Ru3Co2Cu (P3m1)

Ru3Co2Cu was derived from Ru3Co2Ni (P3m1; itself made from Co by substitution) by replacing Ni by Cu.

How was it computed?
PBEsol: plane-wave DFT (our DFT code), gave the structure
HSE06: hybrid DFT (our DFT code), at the PBEsol geometry
MACE-MPA-0: machine-learned potential, relaxed for itself
MS0: meta-GGA DFT (VASP), at the PBEsol geometry

Computing times, on virtual CPUs of a shared AMD EPYC server
Method | k-points | One run
PBEsol (our DFT code) | 17×17×3 | 79 s on 1 CPU
MS0 (VASP) | 17×17×3 | not given
r2SCAN (VASP) | 17×17×3 | not given
HSE06 (our DFT code) | 16×16×3 | 1.8 min on 16 CPUs
MACE-MPA-0 | n/a | under 1 s on 1 CPU
PBEsol+DMFT (w2dynamics) | 22×22×4 | not given
One run is the wall time to compute the 6-atom cell from scratch, at fixed geometry with those k-points, plus any analysis of its bands, orbitals and charges, which differs between methods. DMFT's k-points and times are for primitive cells, which can have fewer atoms, and one run covers its bands and all the iterations of its loop.

HSE06 tends to make a metal's bands too wide and its moments too large, so a GGA is often nearer to measurement. MS0 is the first meta-GGA “made simple”. The density of states is a broadened average over interpolated bands, and can be 20% or more from the value at the Fermi level itself. Bulk Ru3Co2Cu (Ru3Co2Cu) was computed with parallel spins. At its relaxed geometry under PBEsol, one antiparallel start ends within 15 meV per magnetic atom, so the true order is left open.

Where are the atoms?
The crystal is trigonal (P3m1). Its primitive cell in extended XYZ format, in Å:
6
Lattice="2.6306 0 0 -1.3153 2.2781 0 0 0 12.2982" pbc="T T T"
Co 0 0 3.186
Co 1.315 0.759 5.04
Cu 0 0 7.043
Ru 1.315 0.759 1.122
Ru 1.315 0.759 9.207
Ru 0 0 11.297

What does the calculation predict?
Formation energy (eV/atom): PBEsol gives 0.135, MACE-MPA-0 gives 0.151
Spin moment per atom (μB): PBEsol gives 0.53, HSE06 gives 0.71, MS0 gives 0.63
Volume per atom (Å³): PBEsol gives 12.28, MACE-MPA-0 gives 12.84
Bulk modulus (GPa): MACE-MPA-0 gives 222
Density of states within 0.4 eV of E_F (states/eV per atom): PBEsol gives 0.89, HSE06 gives 0.45, MS0 gives 0.72

It has no band gap in PBEsol, and the states at the Fermi level are mainly Ru d and Co d. It has none in HSE06 either. Dynamical mean-field theory (PBEsol+DMFT in w2dynamics; U = 7.3 eV and J = 0.88 eV on Co d; U = 4.7 eV and J = 0.62 eV on Ru d) describes the paramagnet at 600 K. Such results depend on U and J. The paramagnet is a Fermi liquid. It has a mass enhancement of 2.0 and unscreened d moments of up to 0.9 μB.

What is known of its stability?
At 0 K, MACE-MPA-0 finds no imaginary vibration at the zone centre. In PBEsol it is unstable against its elements.